Rb2O6IBr (R3m)

Rb2O6IBr was built from RbO3Br (R3m) by replacing 50% of the Br by I in an ordered pattern.

We optimised the atoms and lattice with plane-wave r2SCAN in our DFT code, keeping the symmetry. We then ran G0W0@PBEsol (VASP) on the result. For comparison we relaxed it with PBEsol (our DFT code).

Computing times, on virtual CPUs of a shared Intel Xeon (Granite Rapids) server
Method | k-points | One run
r2SCAN (our DFT code) | 5×5×5 | 70 s on 1 CPU
PBEsol (our DFT code) | 5×5×5 | 48 s on 1 CPU
r2SCAN+D4 (our DFT code) | 5×5×5 | 37 s on 1 CPU
HSE06@PBE (GPAW) | 3×3×3 | not given
G0W0@PBEsol (VASP) | 2×2×2 | not given
One run is the wall time to compute the 10-atom cell from scratch, at fixed geometry with those k-points, plus any analysis of its bands, orbitals and charges, which differs between methods.

The G0W0@PBEsol gap is rough, as its k-mesh is coarse. Spin-orbit coupling is left out of the properties listed below, though the crystal holds I. The formation energy's elemental references include the Br2 molecule and the I2 molecule.

The crystal is trigonal (R3m). Its primitive cell in POSCAR format:
Rb2O6IBr
1.0
-3.1592 5.472 0
3.1592 5.472 0
0 -3.648 -5.3416
O I Br Rb
6 1 1 2
Direct
0.955 0.514 0.4241
0.445 0.0306 0.9207
0.955 0.955 0.4241
0.445 0.445 0.9207
0.514 0.955 0.4241
0.0306 0.445 0.9207
0.7565 0.7565 0.2694
0.2626 0.2626 0.7878
0.0003 0.0003 0.0008
0.5 0.5 0.4999

At 0 K, r2SCAN finds no imaginary vibration at the zone centre, though the machine-learned potential SevenNet-l3i5 finds a vibration that is very soft or unstable. Its r2SCAN energy of mixing from RbO3Br and RbO3I in the R3m structure is +10 meV/atom.

Property | r2SCAN | G0W0@PBEsol | PBEsol
Band gap (eV) | 3.81 | 5.59 | 3.15
Formation energy (eV/atom) | −0.876 | n/a | −0.896
Volume per atom (Å³) | 18.47 | n/a | 18.00
Mean static permittivity | 6.7 | n/a | 7.5
Bulk modulus (GPa) | n/a | n/a | 21

In r2SCAN the gap is direct in this ordered cell; the valence edge is mainly O p. The machine-learned potential SevenNet-l3i5 disagrees on the volume per atom, giving 20.14 Å³.